Tetragonal AgCd2TlSe4 from first principles

AgCd2TlSe4 was derived from AgCd2InSe4 (I-42m) by replacing In by Tl.

We optimised the atoms and lattice with plane-wave r2SCAN in our DFT code, keeping the symmetry. We then ran the hybrid HSE06 (VASP) on the result.

Computing times, on virtual CPUs of a shared AMD EPYC server
Method | k-points | One run
r2SCAN (our DFT code) | 5×5×5 | 86 s on 1 CPU
rSCAN (VASP) | 5×5×5 | not given
OFR2 (VASP) | 5×5×5 | not given
HSE06 (VASP) | 3×3×3 | not given
sX-LDA (VASP) | 3×3×3 | not given
One run is the wall time to compute the 8-atom cell from scratch, at fixed geometry with those k-points, plus any analysis of its bands, orbitals and charges, which differs between methods. Semilocal runs correct the energies, forces and stresses of sX-LDA (VASP) for a coarse k-mesh, and a single run's time leaves them out.

Spin-orbit coupling is left out of the properties listed below, though the crystal holds Tl. For the thermal conductivity, force constants were fitted to randomly displaced supercells, with k-meshes of their own, for the phonons' Boltzmann equation with three-phonon, four-phonon and isotope scattering. The crystal is perfect, ordered and at its 0 K volume, and conduction and scattering by electrons are left out. With r2SCAN or PBEsol, half of about 90 measured crystals came within a fifth and nine in ten within a factor of 2, not counting the softest and most anharmonic, for which no value is given. Heat that tunnels between modes is added, by Wigner's formula. Where a gap was too narrow for Born charges, long-range dipole forces are left out, which in tests changed a value by up to about 10%. A learned potential lacks long-range dipole forces, and is typically 10 to 25% from DFT.

The crystal is tetragonal (I-42m). Its primitive cell in JSON:
{"lattice_angstrom": [[-3.0851, 3.0851, 6.1059], [3.0851, -3.0851, 6.1059], [3.0851, 3.0851, -6.1059]], "species": ["Se", "Se", "Se", "Se", "Ag", "Cd", "Cd", "Tl"], "fractional": [[0.1218, 0.627, 0.0], [0.373, 0.373, 0.4948], [0.627, 0.1218, 0.0], [0.8782, 0.8782, 0.5052], [0.0, 0.0, 0.0], [0.25, 0.75, 0.5], [0.75, 0.25, 0.5], [0.5, 0.5, 0.0]]}

At 0 K, r2SCAN finds no imaginary vibration at the zone centre.

Band gap (eV): r2SCAN gives 0.17, HSE06 gives 0.68
Formation energy (eV/atom): r2SCAN gives −0.500
Volume per atom (Å³): r2SCAN gives 29.06
Mean lattice thermal conductivity at 300 K (W/(m K)): r2SCAN gives 2.21

The r2SCAN gap is so narrow that the bands may be crossed or inverted. The machine-learned potential PET-OMAD-S disagrees on the mean lattice thermal conductivity at 300 K, giving 3.64 W/(m K). PBEsol in our DFT code disagrees on the formation energy, giving −0.351 eV/atom.